SrMg2Rh2 (I4/mmm)

The starting structure is a calculated one from the Alexandria database (agm002931802).

Method
Our DFT code relaxed the cell in r2SCAN, with our DFT code's soft PAW datasets, plane waves to 500 eV, Gaussian smearing of 0.1 eV. That geometry also served for TM (VASP). A copy was also relaxed with PBEsol (our DFT code) and the machine-learned potential SevenNet-0.

Computing times, on virtual CPUs of a shared AMD EPYC server
Method | k-points | One run
r2SCAN (our DFT code) | 8×8×8 | 33 s on 1 CPU
r2SCAN (VASP) | 8×8×8 | not given
PBEsol (our DFT code) | 8×8×8 | 29 s on 1 CPU
TM (VASP) | 8×8×8 | not given
LAK (VASP) | 8×8×8 | not given
HSE06 (our DFT code) | 8×8×8 | 40 s on 6 CPUs
HSE12s (our DFT code) | 8×8×8 | 48 s on 6 CPUs
SevenNet-0 | n/a | under 1 s on 1 CPU
PBEsol+DMFT (w2dynamics) | 8×8×8 | not given
One run is the wall time to compute the 5-atom cell from scratch, at fixed geometry with those k-points, plus any analysis of its bands, orbitals and charges, which differs between methods. DMFT's k-points and times are for primitive cells, which can have fewer atoms, and one run covers its bands and all the iterations of its loop.

TM is Tao and Mo's meta-GGA, which comes from an expansion of the density matrix. The density of states is a broadened average over interpolated bands, and can be 20% or more from the value at the Fermi level itself.

Structure
The crystal is tetragonal (I4/mmm). Its primitive cell in extended XYZ format, in Å:
5
Lattice="0 -4.3466 0 -4.3466 0 0 2.1733 -2.1733 -5.554" pbc="T T T"
Mg -2.173 -4.347 -2.777
Mg 0 -2.173 -2.777
Sr 0 0 0
Rh -2.173 -2.173 -1.249
Rh 0 -4.347 -4.305

Properties
Formation energy (eV/atom): r2SCAN gives −0.310, PBEsol gives −0.226, SevenNet-0 gives −0.298
Bulk modulus (GPa): PBEsol gives 70, SevenNet-0 gives 82
Density of states within 0.4 eV of E_F (states/eV per atom): r2SCAN gives 0.46, PBEsol gives 0.52, TM gives 0.54
Shear modulus (GPa): PBEsol gives 28, SevenNet-0 gives 19

The hybrid HSE06 in our DFT code disagrees on the density of states within 0.4 eV of E_F, giving 0.30 states/eV per atom. The hybrid HSE12s in our DFT code disagrees on the density of states within 0.4 eV of E_F, giving 0.31 states/eV per atom.

Stability
At 0 K, PBEsol finds no imaginary vibration at the zone centre.